Crystal record: Sc3Ir2Cu (Cmmm)

The starting structure is a calculated one from the Alexandria database (agm005713460).

The geometry is from r2SCAN (our DFT code, 500 eV cutoff) under symmetry constraints. Values from PBEsol (our DFT code) follow a separate relaxation.

Computing times, on virtual CPUs of a shared Intel Xeon server
Method | k-points | One run
r2SCAN (our DFT code) | 9×9×12 | 2.7 min on 1 CPU
PBEsol (our DFT code) | 9×9×12 | 1.7 min on 1 CPU
r2SCAN-L (VASP) | 9×9×12 | not given
r2SCAN+rVV10 (our DFT code) | 9×9×12 | 1.7 min on 1 CPU
HSE06 (our DFT code) | 7×7×10 | 1.9 min on 6 CPUs
HSE12 (our DFT code) | 7×7×10 | 2 min on 6 CPUs
One run is the wall time to compute the 6-atom cell from scratch, at fixed geometry with those k-points, plus any analysis of its bands, orbitals and charges, which differs between methods.

The plasma energy is the unscreened one, from the bands' slopes on the Fermi surface, which was sampled on a fine grid of its own, and not on the k-mesh. It is not the plasmon's energy, which is shifted by transitions between bands. Among metals that have been measured, Drude fits to optical data mostly come within 10% of such values for simple and noble metals. They are up to about 40% lower for transition metals and their compounds, and lower still for strongly correlated ones. The mean over directions is a root mean square. Spin-orbit coupling can matter with Ir: in tests on metals with 5d elements, it lowered the plasma energy by 5% typically and 17% at most. The resistivity is only the part that phonons cause in a perfect, ordered crystal, by the Boltzmann equation with harmonic phonons and no thermal expansion. In tests, half of 74 compounds measured 1.1 to 2 times r2SCAN's value, or 1.2 to 2.1 times PBEsol's, in part from their defects. A quarter measured more, carbides often several times as much, and a few about a third less than was computed. Spin-orbit coupling is left out, and can matter with Ir: in tests with Ta, W, Re, Ir and Pt, leaving it out put the resistivity 4 to 36% low. The mean over directions is the inverse of the mean conductivity, and is near a polycrystal's value.

Orthorhombic, Cmmm (No. 65), with a = 4.595 Å, b = 13.808 Å, c = 3.158 Å
Sc 2a (0, 0, 0), 4i (0, 0.3318, 0)
Cu 2c (0, 1/2, 1/2)
Ir 4j (0, 0.1656, 1/2)

Formation energy (eV/atom): r2SCAN gives −0.871, PBEsol gives −0.776
Volume per atom (Å³): r2SCAN gives 16.70, PBEsol gives 16.33
Resistivity from phonons at 300 K (mean over directions), in μΩ cm: r2SCAN gives 12.5, PBEsol gives 12.8
Drude plasma energy (mean over directions), in eV: r2SCAN gives 5.16, PBEsol gives 5.02

It has no band gap in r2SCAN. It has none in HSE06 or HSE12 either.

At 0 K, r2SCAN finds no imaginary vibration in a supercell of 216 atoms.